Relaxed structures: NbS2

The amount of Ce in NbS2 was varied, by putting it in place of one Nb atom in cells of 54, 24 and 12 atoms. In each cell the atoms and the lattice relaxed.

NbS2 (P63/mmc), relaxed in r2SCAN+rVV10+SOC (our DFT code):
{"group": "P6_3/mmc", "cell": {"a": 3.339, "c": 12.037}, "sites": [["Nb", "2b", 0, 0, 0.25], ["S", "4f", "1/3", "2/3", 0.1209]]}

Ce substituting for Nb in NbS2 (P63/mmc), 5.56% Ce, relaxed in r2SCAN+D3(BJ) (our DFT code):
{"group": "P-6m2", "cell": {"a": 10.101, "c": 11.97}, "sites": [["Ce", "1a", 0, 0, 0], ["Nb", "1b", 0, 0, 0.5], ["Nb", "1c", "1/3", "2/3", 0], ["Nb", "1d", "1/3", "2/3", 0.5], ["Nb", "1e", "2/3", "1/3", 0], ["Nb", "1f", "2/3", "1/3", 0.5], ["Nb", "6l", 0.004, 0.3468, 0], ["Nb", "6m", 0.3415, 0.0045, 0.5], ["S", "6n", 0.1148, 0.5574, 0.1325], ["S", "6n", 0.1232, 0.2463, 0.1317], ["S", "6n", 0.2212, 0.4425, 0.3732], ["S", "6n", 0.2218, 0.1109, 0.3724], ["S", "6n", 0.4417, 0.2209, 0.1275], ["S", "6n", 0.5564, 0.1128, 0.3683]]}

Ce substituting for Nb in NbS2 (P63/mmc), 5.56% Ce, relaxed in rVV10 (our DFT code):
{"group": "P-6m2", "cell": {"a": 10.227, "c": 11.997}, "sites": [["Ce", "1a", 0, 0, 0], ["Nb", "1b", 0, 0, 0.5], ["Nb", "1c", "1/3", "2/3", 0], ["Nb", "1d", "1/3", "2/3", 0.5], ["Nb", "1e", "2/3", "1/3", 0], ["Nb", "1f", "2/3", "1/3", 0.5], ["Nb", "6l", 0.0039, 0.3463, 0], ["Nb", "6m", 0.3352, 0.0032, 0.5], ["S", "6n", 0.1145, 0.5572, 0.1341], ["S", "6n", 0.1231, 0.2463, 0.1334], ["S", "6n", 0.2215, 0.1108, 0.3691], ["S", "6n", 0.2218, 0.4437, 0.3711], ["S", "6n", 0.442, 0.221, 0.1292], ["S", "6n", 0.5556, 0.1112, 0.3691]]}

Ce substituting for Nb in NbS2 (P63/mmc), 5.56% Ce, relaxed in HSE06+D3(BJ) (our DFT code):
{"group": "P-6m2", "cell": {"a": 9.94, "c": 11.458}, "sites": [["Ce", "1a", 0, 0, 0], ["Nb", "1b", 0, 0, 0.5], ["Nb", "1c", "1/3", "2/3", 0], ["Nb", "1d", "1/3", "2/3", 0.5], ["Nb", "1e", "2/3", "1/3", 0], ["Nb", "1f", "2/3", "1/3", 0.5], ["Nb", "6l", 0.0053, 0.3481, 0], ["Nb", "6m", 0.3437, 0.0058, 0.5], ["S", "6n", 0.1151, 0.5575, 0.1387], ["S", "6n", 0.1224, 0.2449, 0.1371], ["S", "6n", 0.2208, 0.4416, 0.3688], ["S", "6n", 0.222, 0.111, 0.3675], ["S", "6n", 0.4407, 0.2204, 0.132], ["S", "6n", 0.5565, 0.1131, 0.3619]]}

Ce substituting for Nb in NbS2 (P63/mmc), 5.56% Ce, relaxed in rev-vdW-DF2 (CP2K):
{"group": "P-6m2", "cell": {"a": 10.082, "c": 11.755}, "sites": [["Ce", "1a", 0, 0, 0], ["Nb", "1b", 0, 0, 0.5], ["Nb", "1c", "1/3", "2/3", 0], ["Nb", "1d", "1/3", "2/3", 0.5], ["Nb", "1e", "2/3", "1/3", 0], ["Nb", "1f", "2/3", "1/3", 0.5], ["Nb", "6l", 0.0031, 0.3449, 0], ["Nb", "6m", 0.3354, 0.0027, 0.5], ["S", "6n", 0.1143, 0.5572, 0.1359], ["S", "6n", 0.1234, 0.2468, 0.1364], ["S", "6n", 0.2218, 0.4436, 0.369], ["S", "6n", 0.2219, 0.1109, 0.3673], ["S", "6n", 0.4425, 0.2213, 0.1316], ["S", "6n", 0.5557, 0.1114, 0.3669]]}

Ce substituting for Nb in NbS2 (P63/mmc), 25% Ce, relaxed in r2SCAN+D3(BJ) (our DFT code):
12
Lattice="3.4345 0 0 -1.7172 2.9743 0 0 0 24.1693" pbc="T T T"
S 0 1.983 1.259
Ce 0 0 3.021
S 0 1.983 4.783
S 1.717 0.991 7.665
Nb 0 0 9.189
S 1.717 0.991 10.707
S 0 1.983 13.585
Nb 0 0 15.106
S 0 1.983 16.626
S 1.717 0.991 19.504
Nb 0 0 21.022
S 1.717 0.991 22.546

Ce substituting for Nb in NbS2 (P63/mmc), 25% Ce, relaxed in rVV10 (our DFT code):
12
Lattice="3.4816 0 0 -1.7408 3.0151 0 0 0 24.199" pbc="T T T"
S 0 2.01 1.235
Ce 0 0 3.025
S 0 2.01 4.815
S 1.741 1.005 7.662
Nb 0 0 9.205
S 1.741 1.005 10.743
S 0 2.01 13.584
Nb 0 0 15.124
S 0 2.01 16.664
S 1.741 1.005 19.506
Nb 0 0 21.043
S 1.741 1.005 22.587

Ce substituting for Nb in NbS2 (P63/mmc), 25% Ce, relaxed in r2SCAN+rVV10+SOC (our DFT code):
12
Lattice="3.4399 0 0 -1.7199 2.979 0 0 0 24.2814" pbc="T T T"
S 0 1.986 1.272
Ce 0 0 3.035
S 0 1.986 4.798
S 1.72 0.993 7.7
Nb 0 0 9.226
S 1.72 0.993 10.746
S 0 1.986 13.654
Nb 0 0 15.176
S 0 1.986 16.698
S 1.72 0.993 19.606
Nb 0 0 21.126
S 1.72 0.993 22.652

Ce substituting for Nb in NbS2 (P63/mmc), 25% Ce, relaxed in HSE06+D3(BJ) (our DFT code):
12
Lattice="3.3759 0 0 -1.688 2.9237 0 0 0 23.2282" pbc="T T T"
S 0 1.949 1.154
Ce 0 0 2.904
S 0 1.949 4.653
S 1.688 0.975 7.309
Nb 0 0 8.83
S 1.688 0.975 10.344
S 0 1.949 13
Nb 0 0 14.518
S 0 1.949 16.036
S 1.688 0.975 18.691
Nb 0 0 20.205
S 1.688 0.975 21.726
